Computed properties of HfW2CN2 (P-3m1)

This crystal was modelled from HfNb2CN2 (P-3m1; itself made from NbN by substitution) by replacing Nb by W.

VASP relaxed the cell in PBEsol, with PBE PAW potentials (C, N, Hf_pv, W_sv), a 520 eV cutoff, Gaussian smearing of 0.1 eV. A copy was also relaxed with the machine-learned potential MACE-MPA-0.

Computing times, on virtual CPUs of a shared server
Method | k-points | One run
PBEsol (VASP) | 13×13×5 | not given
r2SCAN (Quantum ESPRESSO) | 13×13×5 | 6 min on 8 CPUs
MACE-MPA-0 | n/a | under 1 s on 1 CPU
One run is the wall time to compute the 6-atom cell from scratch, at fixed geometry with those k-points, plus any analysis of its bands, orbitals and charges, which differs between methods.

A machine-learned potential finds that this structure, once disturbed, distorts and gains at least 71 meV per atom. The density of states is a broadened average over interpolated bands, and can be 20% or more from the value at the Fermi level itself. The formation energy's elemental references include diamond-cubic C.

Property | Method and value
Formation energy (eV/atom) | PBEsol gives −0.589, MACE-MPA-0 gives −0.624
Volume per atom (Å³) | PBEsol gives 10.50, MACE-MPA-0 gives 10.89
Bulk modulus (GPa) | MACE-MPA-0 gives 252
Density of states at E_F (states/eV per atom) | PBEsol gives 0.42

It has no band gap in PBEsol, and the states at the Fermi level are mainly W d.

At 0 K, MACE-MPA-0 finds it unstable, with imaginary vibration in a supercell of 24 atoms (down to 43i cm⁻¹).

The crystal is trigonal (P-3m1). Its primitive cell in fractional coordinates:
a, b, c = 3.103, 3.103, 7.557 Å; α, β, γ = 90°, 90°, 120°
C 0 0 0
N 0.3333 0.6667 0.6694
N 0.6667 0.3333 0.3306
W 0.3333 0.6667 0.1653
W 0.6667 0.3333 0.8347
Hf 0 0 0.5